Relaxed structures: Ba2LuNbO6

The Lu and Nb atoms of Ba2LuNbO6 were arranged in different patterns on the sites that they share. All patterns used one cell of 20 atoms with 4 of these sites, and the atoms and the lattice relaxed.

Ba2LuNbO6 (Fm-3m), relaxed in LDA (VASP):
{"group": "Fm-3m", "cell": {"a": 8.269}, "sites": [["Ba", "8c", 0.25, 0.25, 0.25], ["Lu", "4b", 0, 0, 0.5], ["Nb", "4a", 0, 0, 0], ["O", "24e", 0, 0, 0.2395]]}

Ba2LuNbO6 (P4/mmm), P4/mmm order with 33% unlike pairs, relaxed in LDA (VASP):
{"group": "P4/mmm", "cell": {"a": 4.148, "c": 8.267}, "sites": [["Ba", "2h", 0.5, 0.5, 0.233], ["Lu", "1a", 0, 0, 0], ["Nb", "1b", 0, 0, 0.5], ["O", "2e", 0, 0.5, 0.5], ["O", "2f", 0, 0.5, 0], ["O", "2g", 0, 0, 0.2685]]}
